Relaxed structures: Ag3SI

In Ag3SI, one I atom in 9 was replaced by Br or Te. All runs used one cell of 45 atoms, in which the atoms and the lattice relaxed.

Ag3SI (R3), relaxed in r2SCAN:
{"group": "R3", "cell": {"a": 6.919, "c": 8.547}, "sites": [["Ag", "9b", 0.0539, 0.4614, 0.0005], ["I", "3a", 0, 0, 0.0153], ["S", "3a", 0, 0, 0.5572]]}

Ag3SI (R3), relaxed in PBEsol:
{"group": "R3", "cell": {"a": 6.807, "c": 8.279}, "sites": [["Ag", "9b", 0.1247, 0.3946, 0.3349], ["I", "3a", 0, 0, 0.9882], ["S", "3a", 0, 0, 0.4331]]}

Ag3SI (R3), relaxed in r2SCAN+D3(BJ)-ATM:
{"group": "R3", "cell": {"a": 6.885, "c": 8.462}, "sites": [["Ag", "9b", 0.0556, 0.4614, 0.0002], ["I", "3a", 0, 0, 0.0133], ["S", "3a", 0, 0, 0.5599]]}

Br substituting for I in Ag3SI (R3), 1 in 9, relaxed in r2SCAN:
{"group": "R3", "cell": {"a": 11.954, "c": 25.628}, "sites": [["Ag", "9b", 0.0375, 0.8223, 0.7796], ["Ag", "9b", 0.0395, 0.1611, 0.2207], ["Ag", "9b", 0.0414, 0.4945, 0.6666], ["Ag", "9b", 0.0418, 0.8344, 0.4393], ["Ag", "9b", 0.0444, 0.1622, 0.5561], ["Ag", "9b", 0.0461, 0.162, 0.8899], ["Ag", "9b", 0.047, 0.4913, 0.3367], ["Ag", "9b", 0.0481, 0.8283, 0.1119], ["Ag", "9b", 0.0539, 0.5046, 0.9968], ["Br", "3a", 0, 0, 0.3262], ["I", "3a", 0, 0, 0.6614], ["I", "3a", 0, 0, 0.9959], ["I", "9b", 0.0003, 0.669, 0.5505], ["I", "9b", 0.0018, 0.3372, 0.4397], ["S", "3a", 0, 0, 0.1481], ["S", "3a", 0, 0, 0.4809], ["S", "3a", 0, 0, 0.8149], ["S", "9b", 0.0002, 0.6661, 0.0362], ["S", "9b", 0.0015, 0.3344, 0.9262]]}

Br substituting for I in Ag3SI (R3), 1 in 9, relaxed in PBEsol:
{"group": "R3", "cell": {"a": 11.763, "c": 24.832}, "sites": [["Ag", "9b", 0.0444, 0.8234, 0.7794], ["Ag", "9b", 0.0458, 0.1601, 0.2212], ["Ag", "9b", 0.0472, 0.4931, 0.6677], ["Ag", "9b", 0.0477, 0.1604, 0.5567], ["Ag", "9b", 0.0478, 0.8304, 0.4422], ["Ag", "9b", 0.0505, 0.1608, 0.8902], ["Ag", "9b", 0.0507, 0.4914, 0.3361], ["Ag", "9b", 0.0508, 0.8268, 0.1119], ["Ag", "9b", 0.0571, 0.5006, 0.9985], ["Br", "3a", 0, 0, 0.327], ["I", "3a", 0, 0, 0.6629], ["I", "3a", 0, 0, 0.9969], ["I", "9b", 0.0001, 0.6686, 0.5517], ["I", "9b", 0.0011, 0.3319, 0.7741], ["S", "3a", 0, 0, 0.1446], ["S", "3a", 0, 0, 0.4778], ["S", "3a", 0, 0, 0.8116], ["S", "9b", 0.0003, 0.6659, 0.0331], ["S", "9b", 0.0017, 0.3344, 0.923]]}

Br substituting for I in Ag3SI (R3), 1 in 9, relaxed in r2SCAN+D3(BJ)-ATM:
{"group": "R3", "cell": {"a": 11.892, "c": 25.389}, "sites": [["Ag", "9b", 0.0365, 0.8202, 0.7803], ["Ag", "9b", 0.0379, 0.1599, 0.2203], ["Ag", "9b", 0.0414, 0.8344, 0.4385], ["Ag", "9b", 0.0416, 0.4937, 0.6669], ["Ag", "9b", 0.0454, 0.1619, 0.5564], ["Ag", "9b", 0.047, 0.1612, 0.8901], ["Ag", "9b", 0.048, 0.4899, 0.3375], ["Ag", "9b", 0.0498, 0.8281, 0.1119], ["Ag", "9b", 0.0541, 0.5045, 0.9962], ["Br", "3a", 0, 0, 0.3269], ["I", "3a", 0, 0, 0.6621], ["I", "3a", 0, 0, 0.9966], ["I", "9b", 0.0015, 0.3304, 0.7739], ["I", "9b", 0.0026, 0.6673, 0.2178], ["S", "3a", 0, 0, 0.1468], ["S", "3a", 0, 0, 0.4804], ["S", "3a", 0, 0, 0.8139], ["S", "9b", 0.0007, 0.6668, 0.3686], ["S", "9b", 0.0012, 0.3337, 0.9254]]}

Te substituting for I in Ag3SI (R3), 1 in 9, spin-polarized, relaxed in r2SCAN:
{"group": "R3", "cell": {"a": 11.955, "c": 25.692}, "sites": [["Ag", "9b", 0.032, 0.8253, 0.4409], ["Ag", "9b", 0.0382, 0.1613, 0.887], ["Ag", "9b", 0.0396, 0.5016, 0.6606], ["Ag", "9b", 0.042, 0.8361, 0.1048], ["Ag", "9b", 0.0455, 0.8243, 0.7806], ["Ag", "9b", 0.0456, 0.4857, 0.3381], ["Ag", "9b", 0.0483, 0.1569, 0.2298], ["Ag", "9b", 0.0495, 0.1619, 0.5567], ["Ag", "9b", 0.0622, 0.5009, 0.0031], ["I", "3a", 0, 0, 0.6623], ["I", "3a", 0, 0, 0.9932], ["I", "9b", 0.001, 0.6647, 0.882], ["I", "9b", 0.0028, 0.3338, 0.4397], ["S", "3a", 0, 0, 0.1475], ["S", "3a", 0, 0, 0.4812], ["S", "3a", 0, 0, 0.8138], ["S", "9b", 0.0016, 0.6703, 0.7022], ["S", "9b", 0.0017, 0.3371, 0.259], ["Te", "3a", 0, 0, 0.3264]]}

Te substituting for I in Ag3SI (R3), 1 in 9, spin-polarized, relaxed in PBEsol:
{"group": "R3", "cell": {"a": 11.771, "c": 24.83}, "sites": [["Ag", "9b", 0.0428, 0.8267, 0.442], ["Ag", "9b", 0.046, 0.1595, 0.8888], ["Ag", "9b", 0.0461, 0.4969, 0.6646], ["Ag", "9b", 0.0477, 0.8239, 0.7798], ["Ag", "9b", 0.049, 0.1572, 0.2272], ["Ag", "9b", 0.0499, 0.4868, 0.3368], ["Ag", "9b", 0.0503, 0.8303, 0.1099], ["Ag", "9b", 0.0525, 0.1611, 0.5564], ["Ag", "9b", 0.0624, 0.4998, 0.0019], ["I", "3a", 0, 0, 0.6632], ["I", "3a", 0, 0, 0.9957], ["I", "9b", 0.001, 0.6691, 0.2171], ["I", "9b", 0.0014, 0.334, 0.4411], ["S", "3a", 0, 0, 0.1436], ["S", "3a", 0, 0, 0.4779], ["S", "3a", 0, 0, 0.8104], ["S", "9b", 0.0009, 0.3366, 0.2554], ["S", "9b", 0.0019, 0.6705, 0.6992], ["Te", "3a", 0, 0, 0.3267]]}

Te substituting for I in Ag3SI (R3), 1 in 9, spin-polarized, relaxed in r2SCAN+D3(BJ)-ATM:
{"group": "R3", "cell": {"a": 11.897, "c": 25.414}, "sites": [["Ag", "9b", 0.0322, 0.8259, 0.44], ["Ag", "9b", 0.0385, 0.16, 0.8873], ["Ag", "9b", 0.04, 0.5006, 0.6611], ["Ag", "9b", 0.0444, 0.8223, 0.781], ["Ag", "9b", 0.0458, 0.8353, 0.1059], ["Ag", "9b", 0.0463, 0.4842, 0.3388], ["Ag", "9b", 0.0465, 0.1569, 0.2284], ["Ag", "9b", 0.0509, 0.1618, 0.5569], ["Ag", "9b", 0.062, 0.5012, 0.0023], ["I", "3a", 0, 0, 0.6629], ["I", "3a", 0, 0, 0.9944], ["I", "9b", 0.0013, 0.665, 0.8828], ["I", "9b", 0.003, 0.334, 0.4409], ["S", "3a", 0, 0, 0.1467], ["S", "3a", 0, 0, 0.4805], ["S", "3a", 0, 0, 0.8126], ["S", "9b", 0.0018, 0.3374, 0.2581], ["S", "9b", 0.0021, 0.6714, 0.7012], ["Te", "3a", 0, 0, 0.3267]]}
